Relaxed structures: Y4CNSe2

One point defect at a time was put into Y4CNSe2: N vacancy; Se vacancy (site 2 of 2); Y interstitial. The perfect cell has 32 atoms. Its lattice was held, and the atoms relaxed.

A neutral N vacancy in Y4CNSe2 (P2/m), 32-atom cell, relaxed in r2SCAN:
{"group": "C2/m", "cell": {"a": 12.876, "b": 14.887, "c": 7.792, "beta": 123.4}, "sites": [["C", "8j", 0.2489, 0.3749, 0.998], ["N", "2a", 0, 0, 0], ["N", "4g", 0, 0.2489, 0], ["Se", "2c", 0, 0, 0.5], ["Se", "2d", 0, 0.5, 0.5], ["Se", "4h", 0, 0.2454, 0.5], ["Se", "8j", 0.2487, 0.3755, 0.4988], ["Y", "4i", 0.2357, 0, 0.2041], ["Y", "4i", 0.2445, 0.5, 0.2088], ["Y", "8j", 0.0155, 0.1233, 0.8003], ["Y", "8j", 0.019, 0.3667, 0.7893], ["Y", "8j", 0.233, 0.2504, 0.2026]]}

A neutral N vacancy in Y4CNSe2 (P2/m), 32-atom cell, relaxed in PBEsol:
{"group": "C2/m", "cell": {"a": 12.722, "b": 14.711, "c": 7.715, "beta": 123.3}, "sites": [["C", "8j", 0.2487, 0.375, 0.9981], ["N", "2a", 0, 0, 0], ["N", "4g", 0, 0.2493, 0], ["Se", "2c", 0, 0, 0.5], ["Se", "2d", 0, 0.5, 0.5], ["Se", "4h", 0, 0.2454, 0.5], ["Se", "8j", 0.2488, 0.3756, 0.4987], ["Y", "4i", 0.2354, 0, 0.2047], ["Y", "4i", 0.2444, 0.5, 0.209], ["Y", "8j", 0.015, 0.1232, 0.7998], ["Y", "8j", 0.0187, 0.3667, 0.7891], ["Y", "8j", 0.2331, 0.2503, 0.2035]]}

A neutral Se vacancy (site 2 of 2) in Y4CNSe2 (P2/m), 32-atom cell, relaxed in r2SCAN:
{"group": "C2/m", "cell": {"a": 12.876, "b": 14.887, "c": 7.792, "beta": 123.4}, "sites": [["C", "2a", 0, 0, 0], ["C", "2b", 0, 0.5, 0], ["C", "4g", 0, 0.2473, 0], ["N", "8j", 0.2483, 0.3737, 0.9982], ["Se", "2d", 0, 0.5, 0.5], ["Se", "4h", 0, 0.2475, 0.5], ["Se", "8j", 0.2474, 0.1236, 0.5001], ["Y", "4i", 0.2321, 0, 0.1983], ["Y", "4i", 0.234, 0.5, 0.1995], ["Y", "8j", 0.0145, 0.3745, 0.7949], ["Y", "8j", 0.0163, 0.1234, 0.796], ["Y", "8j", 0.2331, 0.2498, 0.2006]]}

A neutral Se vacancy (site 2 of 2) in Y4CNSe2 (P2/m), 32-atom cell, relaxed in PBEsol:
{"group": "C2/m", "cell": {"a": 12.722, "b": 14.711, "c": 7.715, "beta": 123.3}, "sites": [["C", "2a", 0, 0, 0], ["C", "2b", 0, 0.5, 0], ["C", "4g", 0, 0.2467, 0], ["N", "8j", 0.2488, 0.3743, 0.9988], ["Se", "2d", 0, 0.5, 0.5], ["Se", "4h", 0, 0.2474, 0.5], ["Se", "8j", 0.2473, 0.1236, 0.5002], ["Y", "4i", 0.2329, 0, 0.1997], ["Y", "4i", 0.2332, 0.5, 0.1987], ["Y", "8j", 0.0144, 0.3744, 0.794], ["Y", "8j", 0.0164, 0.1239, 0.7966], ["Y", "8j", 0.2339, 0.25, 0.2014]]}

A neutral Y interstitial in Y4CNSe2 (P2/m), 32-atom cell, relaxed in r2SCAN:
33
Lattice="-4.2894 0 -6.5048 6.438 7.4437 0.0004 6.438 -7.4437 0.0004" pbc="T T T"
C -4.223 0.017 -6.494
C 2.215 3.705 -6.494
N 5.372 -1.861 -5.98
Y 0.009 -3.683 -5.289
Y 0.009 -0.039 -5.289
Y 3.173 -5.639 -5.161
Y 3.245 -1.861 -5.24
Y 6.43 -0.002 -5.245
Y 3.173 1.917 -5.161
Y -0.008 3.724 -5.245
Y 3.275 5.583 -5.227
Se 1.161 -1.861 -3.368
Se 0.974 1.73 -3.35
Se 4.306 -3.746 -3.259
Se 7.499 -1.861 -3.328
Se -2.125 -0.007 -3.314
Se 4.306 0.025 -3.259
Se 7.412 1.992 -3.35
Se 4.313 3.729 -3.313
Y 9.61 -1.861 -1.623
Y 5.454 -1.861 -1.377
Y 8.375 0.507 -1.355
Y 1.937 3.215 -1.355
Y 5.299 -5.675 -1.322
Y 2.177 -0.083 -1.336
Y 5.299 1.953 -1.322
Y 8.615 3.805 -1.335
Y 5.803 5.583 -1.333
N 3.293 -1.861 -0.056
C 6.412 -3.779 -0.035
C 6.412 0.057 -0.035
N 3.189 1.751 -0.014
N 9.627 1.971 -0.013

A neutral Y interstitial in Y4CNSe2 (P2/m), 32-atom cell, relaxed in PBEsol:
33
Lattice="-4.2366 0 -6.4482 6.3608 7.3554 -0.0009 6.3608 -7.3554 -0.0009" pbc="T T T"
C -4.179 0.016 -6.437
C 2.182 3.661 -6.438
N 5.329 -1.839 -5.983
Y 0.003 -3.636 -5.233
Y 3.21 -1.839 -5.205
Y 0.003 -0.041 -5.233
Y 6.354 0.014 -5.202
Y -0.007 3.664 -5.201
Y 3.246 5.517 -5.183
Y 3.141 -5.559 -5.111
Y 3.141 1.881 -5.111
Se 1.158 -1.839 -3.331
Se 7.39 -1.839 -3.307
Se -2.095 0.007 -3.272
Se 0.964 1.71 -3.314
Se 7.325 1.968 -3.315
Se 4.266 3.67 -3.273
Se 4.257 -3.693 -3.24
Se 4.257 0.015 -3.24
Y 9.494 -1.839 -1.68
Y 5.366 -1.839 -1.363
Y 5.242 -5.582 -1.312
Y 2.161 -0.067 -1.325
Y 8.265 0.484 -1.334
Y 5.242 1.904 -1.312
Y 1.905 3.194 -1.333
Y 8.522 3.745 -1.325
Y 5.734 5.517 -1.32
N 3.235 -1.839 -0.05
C 6.327 -3.723 -0.028
C 6.327 0.046 -0.028
N 3.163 1.754 -0.004
N 9.524 1.924 -0.005
